Relaxed structures: CdMgSe2

Shear strain was applied to CdMgSe2 between [11-20] and [1-100]. The strain is the decrease of the right angle between them, in hundredths of a radian. Only the atoms relaxed in the strained cells.

CdMgSe2 (P3m1), +1.2% shear strain between [11-20] and [1-100], relaxed in r2SCAN (VASP):
16
Lattice="2.162 3.719 0 2.1175 -3.6933 0 0 0 -27.7963" pbc="T T T"
Cd 2.133 -1.223 -27.786
Se 2.162 1.248 -26.843
Mg 2.146 1.249 -24.267
Se 2.12 -1.222 -23.486
Mg 2.134 -1.223 -20.912
Se 2.161 1.248 -20.135
Cd 2.146 1.248 -17.472
Se 2.117 -1.222 -16.537
Cd 2.134 -1.223 -13.878
Se 2.162 1.248 -12.941
Mg 2.145 1.248 -10.364
Se 2.119 -1.222 -9.598
Cd 2.133 -1.223 -6.938
Se 2.161 1.248 -5.994
Mg 2.145 1.248 -3.417
Se 2.118 -1.222 -2.65

CdMgSe2 (P3m1), +1.2% shear strain between [11-20] and [1-100], relaxed in PBEsol (VASP):
16
Lattice="2.1551 3.7071 0 2.1107 -3.6815 0 0 0 -27.6146" pbc="T T T"
Cd 2.127 -1.219 -27.605
Se 2.155 1.244 -26.686
Mg 2.138 1.244 -24.108
Se 2.111 -1.218 -23.328
Mg 2.128 -1.219 -20.756
Se 2.155 1.244 -19.983
Cd 2.138 1.245 -17.342
Se 2.11 -1.218 -16.431
Cd 2.128 -1.219 -13.79
Se 2.156 1.244 -12.878
Mg 2.138 1.244 -10.299
Se 2.111 -1.218 -9.532
Cd 2.128 -1.219 -6.893
Se 2.156 1.244 -5.974
Mg 2.137 1.244 -3.395
Se 2.111 -1.218 -2.628

CdMgSe2 (P3m1), +2.4% shear strain between [11-20] and [1-100], relaxed in r2SCAN (VASP):
16
Lattice="2.1842 3.7318 0 2.0953 -3.6805 0 0 0 -27.7963" pbc="T T T"
Cd 2.127 -1.21 -27.786
Se 2.184 1.26 -26.843
Mg 2.152 1.262 -24.267
Se 2.099 -1.208 -23.486
Mg 2.127 -1.21 -20.912
Se 2.18 1.261 -20.135
Cd 2.15 1.262 -17.472
Se 2.093 -1.208 -16.537
Cd 2.128 -1.211 -13.878
Se 2.184 1.26 -12.941
Mg 2.152 1.261 -10.365
Se 2.099 -1.209 -9.598
Cd 2.127 -1.211 -6.938
Se 2.184 1.26 -5.994
Mg 2.151 1.261 -3.417
Se 2.098 -1.209 -2.65

CdMgSe2 (P3m1), +2.4% shear strain between [11-20] and [1-100], relaxed in PBEsol (VASP):
16
Lattice="2.1772 3.7199 0 2.0886 -3.6687 0 0 0 -27.6146" pbc="T T T"
Cd 2.122 -1.207 -27.605
Se 2.178 1.256 -26.686
Mg 2.143 1.258 -24.108
Se 2.09 -1.205 -23.328
Mg 2.122 -1.206 -20.756
Se 2.176 1.257 -19.983
Cd 2.143 1.259 -17.342
Se 2.087 -1.204 -16.431
Cd 2.123 -1.207 -13.791
Se 2.179 1.256 -12.878
Mg 2.143 1.257 -10.299
Se 2.089 -1.205 -9.532
Cd 2.122 -1.207 -6.893
Se 2.179 1.255 -5.974
Mg 2.142 1.257 -3.395
Se 2.088 -1.205 -2.628

CdMgSe2 (P3m1), +3.6% shear strain between [11-20] and [1-100], relaxed in r2SCAN (VASP):
16
Lattice="2.2065 3.7447 0 2.073 -3.6676 0 0 0 -27.7963" pbc="T T T"
Cd 2.12 -1.198 -27.786
Se 2.205 1.273 -26.842
Mg 2.158 1.275 -24.267
Se 2.079 -1.195 -23.486
Mg 2.121 -1.197 -20.912
Se 2.201 1.272 -20.135
Cd 2.157 1.275 -17.473
Se 2.072 -1.195 -16.537
Cd 2.122 -1.199 -13.878
Se 2.207 1.271 -12.941
Mg 2.158 1.275 -10.365
Se 2.078 -1.195 -9.598
Cd 2.12 -1.198 -6.938
Se 2.206 1.272 -5.993
Mg 2.156 1.275 -3.417
Se 2.077 -1.195 -2.65

CdMgSe2 (P3m1), +3.6% shear strain between [11-20] and [1-100], relaxed in PBEsol (VASP):
16
Lattice="2.1994 3.7327 0 2.0664 -3.6559 0 0 0 -27.6146" pbc="T T T"
Cd 2.116 -1.194 -27.605
Se 2.2 1.268 -26.686
Mg 2.148 1.271 -24.108
Se 2.068 -1.19 -23.328
Mg 2.116 -1.194 -20.756
Se 2.197 1.268 -19.983
Cd 2.149 1.271 -17.342
Se 2.065 -1.192 -16.431
Cd 2.118 -1.195 -13.791
Se 2.202 1.267 -12.878
Mg 2.149 1.271 -10.299
Se 2.068 -1.191 -9.532
Cd 2.117 -1.195 -6.893
Se 2.201 1.268 -5.974
Mg 2.147 1.272 -3.395
Se 2.066 -1.19 -2.628
